Relaxed structures: IrNiSi2

One point defect at a time was put into IrNiSi2: Ni-on-Si antisite (next to 2 Ir, 4 Ni and 6 Si); Ir vacancy. The perfect cell has 32 atoms. Its lattice was held, and the atoms relaxed.

A neutral Ni-on-Si antisite (next to 2 Ir, 4 Ni and 6 Si) in IrNiSi2 (Pmm2), 32-atom cell, relaxed in PBEsol (VASP):
{"group": "Fmm2", "cell": {"a": 11.623, "b": 13.881, "c": 9.865}, "sites": [["Ir", "4a", 0, 0, 0.3291], ["Ir", "4a", 0, 0, 0.8163], ["Ir", "8b", 0.25, 0.25, 0.335], ["Ir", "8c", 0, 0.2484, 0.3334], ["Ir", "8d", 0.2493, 0, 0.831], ["Ni", "4a", 0, 0, 0.0744], ["Ni", "16e", 0.1273, 0.13, 0.162], ["Ni", "16e", 0.1288, 0.1249, 0.6586], ["Si", "4a", 0, 0, 0.5766], ["Si", "8b", 0.25, 0.25, 0.0817], ["Si", "8c", 0, 0.2477, 0.5842], ["Si", "8d", 0.2378, 0, 0.0832], ["Si", "16e", 0.1183, 0.1217, 0.9289], ["Si", "16e", 0.1266, 0.1237, 0.4271]]}

A neutral Ir vacancy in IrNiSi2 (Pmm2), 32-atom cell, relaxed in PBEsol (VASP):
{"group": "Fmm2", "cell": {"a": 11.623, "b": 13.881, "c": 9.865}, "sites": [["Ir", "4a", 0, 0, 0.8298], ["Ir", "8b", 0.25, 0.25, 0.3326], ["Ir", "8c", 0, 0.2423, 0.3328], ["Ir", "8d", 0.2472, 0, 0.8316], ["Ni", "16e", 0.1239, 0.1213, 0.1622], ["Ni", "16e", 0.1256, 0.1265, 0.6598], ["Si", "4a", 0, 0, 0.0828], ["Si", "4a", 0, 0, 0.5805], ["Si", "8b", 0.25, 0.25, 0.0817], ["Si", "8c", 0, 0.2478, 0.0848], ["Si", "8d", 0.248, 0, 0.0839], ["Si", "16e", 0.1231, 0.1263, 0.9248], ["Si", "16e", 0.1235, 0.1186, 0.4234]]}
